Relaxed structures: Na6SbBi

A uniaxial stress strained Na6SbBi along [0001]. Positive strain is tensile. The atoms and the rest of the lattice relaxed, so that the only stress is the imposed one.

Na6SbBi (P-6m2), relaxed in PBEsol (VASP):
{"group": "P-6m2", "cell": {"a": 5.358, "c": 9.531}, "sites": [["Bi", "1c", "1/3", "2/3", 0], ["Na", "1a", 0, 0, 0], ["Na", "1b", 0, 0, 0.5], ["Na", "2h", "1/3", "2/3", 0.3349], ["Na", "2i", "2/3", "1/3", 0.1697], ["Sb", "1f", "2/3", "1/3", 0.5]]}

Na6SbBi (P-6m2), -1% uniaxial strain along [0001], relaxed in PBEsol (VASP):
{"group": "P-6m2", "cell": {"a": 5.362, "c": 9.436}, "sites": [["Bi", "1c", "1/3", "2/3", 0], ["Na", "1a", 0, 0, 0], ["Na", "1b", 0, 0, 0.5], ["Na", "2h", "1/3", "2/3", 0.3349], ["Na", "2i", "2/3", "1/3", 0.1695], ["Sb", "1f", "2/3", "1/3", 0.5]]}

Na6SbBi (P-6m2), +1% uniaxial strain along [0001], relaxed in PBEsol (VASP):
{"group": "P-6m2", "cell": {"a": 5.354, "c": 9.626}, "sites": [["Bi", "1c", "1/3", "2/3", 0], ["Na", "1a", 0, 0, 0], ["Na", "1b", 0, 0, 0.5], ["Na", "2h", "1/3", "2/3", 0.335], ["Na", "2i", "2/3", "1/3", 0.1698], ["Sb", "1f", "2/3", "1/3", 0.5]]}

Na6SbBi (P-6m2), +2% uniaxial strain along [0001], relaxed in PBEsol (VASP):
{"group": "P-6m2", "cell": {"a": 5.35, "c": 9.721}, "sites": [["Bi", "1c", "1/3", "2/3", 0], ["Na", "1a", 0, 0, 0], ["Na", "1b", 0, 0, 0.5], ["Na", "2h", "1/3", "2/3", 0.3352], ["Na", "2i", "2/3", "1/3", 0.1699], ["Sb", "1f", "2/3", "1/3", 0.5]]}

Na6SbBi (P-6m2), +2% uniaxial strain along [0001], other dimensions held, relaxed in PBEsol (VASP):
{"group": "P-6m2", "cell": {"a": 5.358, "c": 9.721}, "sites": [["Bi", "1c", "1/3", "2/3", 0], ["Na", "1a", 0, 0, 0], ["Na", "1b", 0, 0, 0.5], ["Na", "2h", "1/3", "2/3", 0.3352], ["Na", "2i", "2/3", "1/3", 0.1699], ["Sb", "1f", "2/3", "1/3", 0.5]]}
